Cubic ScAlO3 from first principles

The starting structure is that of BiFeO3 (R-3m), with Fe replaced by Al and Bi replaced by Sc.

We optimised the atoms and lattice with plane-wave LDA in VASP, keeping the symmetry. For comparison we relaxed it with the machine-learned potential MACE-MPA-0 and revTPSS (VASP).

Computing times, on virtual CPUs of a shared server
Method | k-points | One run
LDA (VASP) | 11×11×11 | 48 s on 1 CPU
revTPSS (VASP) | 11×11×11 | 3.5 min on 1 CPU
MACE-MPA-0 | n/a | under 1 s on 1 CPU
One run is the wall time to compute the 5-atom cell from scratch, at fixed geometry with those k-points, plus any analysis of its bands, orbitals and charges, which differs between methods.

A machine-learned potential finds that this structure, once disturbed, distorts and gains at least 404 meV per atom.

Property | Method and value
Band gap (eV) | LDA gives 1.42, revTPSS gives 1.53
Formation energy (eV/atom) | LDA gives −3.307, MACE-MPA-0 gives −3.004
Volume per atom (Å³) | LDA gives 9.18, MACE-MPA-0 gives 9.59, revTPSS gives 9.51
Bulk modulus (GPa) | MACE-MPA-0 gives 216
Harmonic-mean electron mass (m_e) | LDA gives 0.574
Harmonic-mean hole mass (m_e) | LDA gives 0.63
Highest TO phonon at Γ (cm⁻¹) | LDA gives 914, MACE-MPA-0 gives 845

In LDA the gap is indirect; the valence edge is mainly O p; the conduction edge is mainly Sc d.

At 0 K, LDA finds it unstable, with imaginary vibration at the zone centre (down to 266i cm⁻¹).

{"space_group": "Pm-3m (No. 221)", "abc_angstrom": [3.58, 3.58, 3.58], "angles": [90, 90, 90], "sites": [["O", "3c", 0, 0.5, 0.5], ["Al", "1b", 0.5, 0.5, 0.5], ["Sc", "1a", 0, 0, 0]]}

Al has 6 O at 1.79 Å.